Relaxed structures: Sr2TiSnO6

Biaxial strain was applied to Sr2TiSnO6 in the (001) plane. Positive strain is tensile. The atoms and the rest of the lattice relaxed, so that the only stress is the imposed one.

Sr2TiSnO6 (I4/m), -0.5% biaxial strain in the (001) plane, relaxed in PBEsol (VASP):
{"group": "I4/m", "cell": {"a": 5.557, "c": 8.058}, "sites": [["O", "4e", 0, 0, 0.2439], ["O", "8h", 0.1991, 0.288, 0], ["Sn", "2b", 0, 0, 0.5], ["Sr", "4d", 0, 0.5, 0.25], ["Ti", "2a", 0, 0, 0]]}

Sr2TiSnO6 (I4/m), +0.5% biaxial strain in the (001) plane, relaxed in PBEsol (VASP):
{"group": "I4/m", "cell": {"a": 5.613, "c": 8.002}, "sites": [["O", "4e", 0, 0, 0.2437], ["O", "8h", 0.2027, 0.2847, 0], ["Sn", "2b", 0, 0, 0.5], ["Sr", "4d", 0, 0.5, 0.25], ["Ti", "2a", 0, 0, 0]]}

Sr2TiSnO6 (I4/m), +1% biaxial strain in the (001) plane, relaxed in PBEsol (VASP):
{"group": "I4/m", "cell": {"a": 5.641, "c": 7.975}, "sites": [["O", "4e", 0, 0, 0.2436], ["O", "8h", 0.2044, 0.2831, 0], ["Sn", "2b", 0, 0, 0.5], ["Sr", "4d", 0, 0.5, 0.25], ["Ti", "2a", 0, 0, 0]]}

Sr2TiSnO6 (I4/m), +1% biaxial strain in the (001) plane, other dimensions held, relaxed in PBEsol (VASP):
{"group": "I4/m", "cell": {"a": 5.641, "c": 8.03}, "sites": [["O", "4e", 0, 0, 0.2436], ["O", "8h", 0.2037, 0.2837, 0], ["Sn", "2b", 0, 0, 0.5], ["Sr", "4d", 0, 0.5, 0.25], ["Ti", "2a", 0, 0, 0]]}
